Relaxed structures: Rh2PtIn

In Rh2PtIn, every Rh atom was replaced by Cu, Ru or Au. Each began in the structure of Rh2PtIn, and the atoms and the lattice relaxed within its symmetry.

Rh2PtIn (I4/mmm), relaxed in SG4 (VASP):
{"group": "I4/mmm", "cell": {"a": 4.007, "c": 7.579}, "sites": [["In", "2b", 0, 0, 0.5], ["Pt", "2a", 0, 0, 0], ["Rh", "4d", 0, 0.5, 0.25]]}

Rh2PtIn (I4/mmm), relaxed in LDA (GPAW):
{"group": "I4/mmm", "cell": {"a": 3.983, "c": 7.527}, "sites": [["In", "2b", 0, 0, 0.5], ["Pt", "2a", 0, 0, 0], ["Rh", "4d", 0, 0.5, 0.25]]}

Cu2PtIn (I4/mmm), relaxed in PBEsol (our DFT code):
{"group": "I4/mmm", "cell": {"a": 3.919, "c": 7.515}, "sites": [["Cu", "4d", 0, 0.5, 0.25], ["In", "2b", 0, 0, 0.5], ["Pt", "2a", 0, 0, 0]]}

Cu2PtIn (I4/mmm), relaxed in SG4 (VASP):
{"group": "I4/mmm", "cell": {"a": 3.921, "c": 7.516}, "sites": [["Cu", "4d", 0, 0.5, 0.25], ["In", "2b", 0, 0, 0.5], ["Pt", "2a", 0, 0, 0]]}

Cu2PtIn (I4/mmm), relaxed in LDA (GPAW):
{"group": "I4/mmm", "cell": {"a": 3.887, "c": 7.407}, "sites": [["Cu", "4d", 0, 0.5, 0.25], ["In", "2b", 0, 0, 0.5], ["Pt", "2a", 0, 0, 0]]}

Ru2PtIn (I4/mmm), relaxed in PBEsol (our DFT code):
{"group": "I4/mmm", "cell": {"a": 3.965, "c": 7.699}, "sites": [["In", "2b", 0, 0, 0.5], ["Pt", "2a", 0, 0, 0], ["Ru", "4d", 0, 0.5, 0.25]]}

Ru2PtIn (I4/mmm), relaxed in SG4 (VASP):
{"group": "I4/mmm", "cell": {"a": 3.963, "c": 7.698}, "sites": [["In", "2b", 0, 0, 0.5], ["Pt", "2a", 0, 0, 0], ["Ru", "4d", 0, 0.5, 0.25]]}

Ru2PtIn (I4/mmm), relaxed in LDA (GPAW):
{"group": "I4/mmm", "cell": {"a": 3.931, "c": 7.647}, "sites": [["In", "2b", 0, 0, 0.5], ["Pt", "2a", 0, 0, 0], ["Ru", "4d", 0, 0.5, 0.25]]}

Au2PtIn (I4/mmm), relaxed in PBEsol (our DFT code):
{"group": "I4/mmm", "cell": {"a": 3.971, "c": 8.741}, "sites": [["Au", "4d", 0, 0.5, 0.25], ["In", "2b", 0, 0, 0.5], ["Pt", "2a", 0, 0, 0]]}

Au2PtIn (I4/mmm), relaxed in SG4 (VASP):
{"group": "I4/mmm", "cell": {"a": 3.978, "c": 8.668}, "sites": [["Au", "4d", 0, 0.5, 0.25], ["In", "2b", 0, 0, 0.5], ["Pt", "2a", 0, 0, 0]]}

Au2PtIn (I4/mmm), relaxed in LDA (GPAW):
{"group": "I4/mmm", "cell": {"a": 3.957, "c": 8.635}, "sites": [["Au", "4d", 0, 0.5, 0.25], ["In", "2b", 0, 0, 0.5], ["Pt", "2a", 0, 0, 0]]}

Cu2PtIn (I4/mmm), held on the lattice of Rh2PtIn, relaxed in r2SCAN (our DFT code):
{"group": "I4/mmm", "cell": {"a": 4.031, "c": 7.622}, "sites": [["Cu", "4d", 0, 0.5, 0.25], ["In", "2b", 0, 0, 0.5], ["Pt", "2a", 0, 0, 0]]}

Cu2PtIn (I4/mmm), held on the lattice of Rh2PtIn, relaxed in PBEsol (our DFT code):
{"group": "I4/mmm", "cell": {"a": 4.009, "c": 7.58}, "sites": [["Cu", "4d", 0, 0.5, 0.25], ["In", "2b", 0, 0, 0.5], ["Pt", "2a", 0, 0, 0]]}

Cu2PtIn (I4/mmm), held on the lattice of Rh2PtIn, relaxed in SG4 (VASP):
{"group": "I4/mmm", "cell": {"a": 4.007, "c": 7.579}, "sites": [["Cu", "4d", 0, 0.5, 0.25], ["In", "2b", 0, 0, 0.5], ["Pt", "2a", 0, 0, 0]]}

Cu2PtIn (I4/mmm), held on the lattice of Rh2PtIn, relaxed in LDA (GPAW):
{"group": "I4/mmm", "cell": {"a": 3.983, "c": 7.527}, "sites": [["Cu", "4d", 0, 0.5, 0.25], ["In", "2b", 0, 0, 0.5], ["Pt", "2a", 0, 0, 0]]}
